Relaxed structures: WSSe

A uniaxial stress strained a sheet of WSSe along a shortest lattice vector. Positive strain is tensile. The atoms and the rest of the lattice relaxed, so that the only stress is the imposed one.

A sheet of WSSe, -0.75% uniaxial strain along a shortest lattice vector, relaxed in PBEsol (GPAW):
3
Lattice="-1.5914 -2.781 0 3.1827 0 0 0 0 16.2563" pbc="T T F"
S 1.591 -0.926 6.502
W 0 -1.856 8.041
Se 1.591 -0.926 9.753

A sheet of WSSe, +0.75% uniaxial strain along a shortest lattice vector, relaxed in PBEsol (GPAW):
3
Lattice="-1.6154 -2.7732 0 3.2308 0 0 0 0 16.2563" pbc="T T F"
S 1.615 -0.926 6.509
W 0 -1.847 8.041
Se 1.615 -0.925 9.745

A sheet of WSSe, +1.5% uniaxial strain along a shortest lattice vector, relaxed in PBEsol (GPAW):
3
Lattice="-1.6274 -2.769 0 3.2549 0 0 0 0 16.2563" pbc="T T F"
S 1.627 -0.925 6.513
W 0 -1.842 8.041
Se 1.627 -0.925 9.742

A sheet of WSSe, +1.5% uniaxial strain along a shortest lattice vector, other dimensions held, relaxed in PBEsol (GPAW):
3
Lattice="-1.6274 -2.7772 0 3.2549 0 0 0 0 16.2563" pbc="T T F"
S 1.627 -0.928 6.515
W 0 -1.848 8.041
Se 1.627 -0.927 9.74
